Relaxed structures: Hf5Pd

In Hf5Pd, every Pd atom was replaced by Ni, Cu or Au. Each began in the structure of Hf5Pd, and the atoms and the lattice relaxed within its symmetry.

Hf5Pd (P4/mmm), relaxed in r2SCAN (our DFT code):
{"group": "P4/mmm", "cell": {"a": 3.178, "c": 12.406}, "sites": [["Hf", "1a", 0, 0, 0], ["Hf", "2g", 0, 0, 0.3545], ["Hf", "2h", 0.5, 0.5, 0.1819], ["Pd", "1d", 0.5, 0.5, 0.5]]}

Hf5Pd (P4/mmm), relaxed in vdW-DF3-opt1 (Quantum ESPRESSO):
{"group": "P4/mmm", "cell": {"a": 3.15, "c": 12.178}, "sites": [["Hf", "1a", 0, 0, 0], ["Hf", "2g", 0, 0, 0.353], ["Hf", "2h", 0.5, 0.5, 0.1807], ["Pd", "1d", 0.5, 0.5, 0.5]]}

Hf5Ni (P4/mmm), relaxed in PBEsol (our DFT code):
{"group": "P4/mmm", "cell": {"a": 3.126, "c": 11.927}, "sites": [["Hf", "1a", 0, 0, 0], ["Hf", "2g", 0, 0, 0.3656], ["Hf", "2h", 0.5, 0.5, 0.1865], ["Ni", "1d", 0.5, 0.5, 0.5]]}

Hf5Ni (P4/mmm), relaxed in HSE06 (our DFT code):
{"group": "P4/mmm", "cell": {"a": 3.168, "c": 12.215}, "sites": [["Hf", "1a", 0, 0, 0], ["Hf", "2g", 0, 0, 0.3668], ["Hf", "2h", 0.5, 0.5, 0.1884], ["Ni", "1d", 0.5, 0.5, 0.5]]}

Hf5Cu (P4/mmm), relaxed in PBEsol (our DFT code):
{"group": "P4/mmm", "cell": {"a": 3.123, "c": 12.179}, "sites": [["Cu", "1d", 0.5, 0.5, 0.5], ["Hf", "1a", 0, 0, 0], ["Hf", "2g", 0, 0, 0.3589], ["Hf", "2h", 0.5, 0.5, 0.1834]]}

Hf5Cu (P4/mmm), relaxed in HSE06 (our DFT code):
{"group": "P4/mmm", "cell": {"a": 3.176, "c": 12.474}, "sites": [["Cu", "1d", 0.5, 0.5, 0.5], ["Hf", "1a", 0, 0, 0], ["Hf", "2g", 0, 0, 0.3586], ["Hf", "2h", 0.5, 0.5, 0.1848]]}

Hf5Au (P4/mmm), relaxed in PBEsol (our DFT code):
{"group": "P4/mmm", "cell": {"a": 3.144, "c": 12.534}, "sites": [["Au", "1d", 0.5, 0.5, 0.5], ["Hf", "1a", 0, 0, 0], ["Hf", "2g", 0, 0, 0.3465], ["Hf", "2h", 0.5, 0.5, 0.1769]]}

Hf5Au (P4/mmm), relaxed in vdW-DF3-opt1 (Quantum ESPRESSO):
{"group": "P4/mmm", "cell": {"a": 3.143, "c": 12.506}, "sites": [["Au", "1d", 0.5, 0.5, 0.5], ["Hf", "1a", 0, 0, 0], ["Hf", "2g", 0, 0, 0.3458], ["Hf", "2h", 0.5, 0.5, 0.1765]]}

Hf5Au (P4/mmm), relaxed in HSE06 (our DFT code):
{"group": "P4/mmm", "cell": {"a": 3.199, "c": 12.765}, "sites": [["Au", "1d", 0.5, 0.5, 0.5], ["Hf", "1a", 0, 0, 0], ["Hf", "2g", 0, 0, 0.3487], ["Hf", "2h", 0.5, 0.5, 0.1804]]}

Hf5Ni (P4/mmm), held on the lattice of Hf5Pd, relaxed in r2SCAN (our DFT code):
{"group": "P4/mmm", "cell": {"a": 3.178, "c": 12.406}, "sites": [["Hf", "1a", 0, 0, 0], ["Hf", "2g", 0, 0, 0.3674], ["Hf", "2h", 0.5, 0.5, 0.1888], ["Ni", "1d", 0.5, 0.5, 0.5]]}

Hf5Ni (P4/mmm), held on the lattice of Hf5Pd, relaxed in PBEsol (our DFT code):
{"group": "P4/mmm", "cell": {"a": 3.153, "c": 12.199}, "sites": [["Hf", "1a", 0, 0, 0], ["Hf", "2g", 0, 0, 0.3664], ["Hf", "2h", 0.5, 0.5, 0.1874], ["Ni", "1d", 0.5, 0.5, 0.5]]}

Hf5Ni (P4/mmm), held on the lattice of Hf5Pd, relaxed in HSE06 (our DFT code):
{"group": "P4/mmm", "cell": {"a": 3.189, "c": 12.542}, "sites": [["Hf", "1a", 0, 0, 0], ["Hf", "2g", 0, 0, 0.3669], ["Hf", "2h", 0.5, 0.5, 0.189], ["Ni", "1d", 0.5, 0.5, 0.5]]}
